Relaxed structures: SnSiSSe3

Biaxial strain was applied to a sheet of SnSiSSe3 in its plane. Positive strain is tensile. Only the atoms relaxed in the strained cells.

A sheet of SnSiSSe3, relaxed in r2SCAN+D3(BJ) (GPAW):
6
Lattice="3.5938 0 0 0 6.2917 0 0 0 16.0751" pbc="T T F"
Se 1.797 5.081 6.493
S 0 2.226 6.723
Sn 0 0.009 8.028
Si 1.797 3.13 8.052
Se 0 4.088 9.52
Se 1.797 1.195 9.577

A sheet of SnSiSSe3, -1.2% biaxial strain in its plane, relaxed in r2SCAN (VASP):
6
Lattice="3.5633 0 0 0 6.2421 0 0 0 16.0751" pbc="T T F"
Se 1.782 5.039 6.479
S 0 2.211 6.72
Sn 0 0.008 8.028
Si 1.782 3.104 8.051
Se 0 4.056 9.527
Se 1.782 1.187 9.589

A sheet of SnSiSSe3, -1.2% biaxial strain in its plane, relaxed in PBEsol (GPAW):
6
Lattice="3.5081 0 0 0 6.2212 0 0 0 16.0751" pbc="T T F"
Se 1.754 4.995 6.464
S 0 2.208 6.708
Sn 0 0.008 8.034
Si 1.754 3.094 8.043
Se 0 4.032 9.535
Se 1.754 1.215 9.609

A sheet of SnSiSSe3, +1.2% biaxial strain in its plane, relaxed in r2SCAN (VASP):
6
Lattice="3.6499 0 0 0 6.3937 0 0 0 16.0751" pbc="T T F"
Se 1.825 5.16 6.51
S 0 2.265 6.735
Sn 0 0.01 8.03
Si 1.825 3.179 8.051
Se 0 4.15 9.509
Se 1.825 1.22 9.559

A sheet of SnSiSSe3, +1.2% biaxial strain in its plane, relaxed in PBEsol (GPAW):
6
Lattice="3.5934 0 0 0 6.3724 0 0 0 16.0751" pbc="T T F"
Se 1.797 5.114 6.497
S 0 2.265 6.723
Sn 0 0.009 8.037
Si 1.797 3.169 8.042
Se 0 4.124 9.517
Se 1.797 1.25 9.578

A sheet of SnSiSSe3, +2.4% biaxial strain in its plane, relaxed in r2SCAN (VASP):
6
Lattice="3.6932 0 0 0 6.4695 0 0 0 16.0751" pbc="T T F"
Se 1.847 5.219 6.525
S 0 2.294 6.744
Sn 0 0.011 8.028
Si 1.847 3.217 8.053
Se 1.847 1.235 9.543
Se 0 4.198 9.501

A sheet of SnSiSSe3, +2.4% biaxial strain in its plane, relaxed in PBEsol (GPAW):
6
Lattice="3.636 0 0 0 6.4479 0 0 0 16.0751" pbc="T T F"
Se 1.818 5.174 6.513
S 0 2.294 6.732
Sn 0 0.01 8.037
Si 1.818 3.206 8.042
Se 0 4.17 9.508
Se 1.818 1.266 9.562

A sheet of SnSiSSe3, +2.4% biaxial strain in its plane, relaxed in r2SCAN+D3(BJ) (GPAW):
6
Lattice="3.6796 0 0 0 6.4429 0 0 0 16.0751" pbc="T T F"
Se 1.84 5.201 6.523
S 0 2.281 6.739
Sn 0 0.011 8.029
Si 1.84 3.205 8.053
Se 1.84 1.226 9.547
Se 0 4.183 9.503
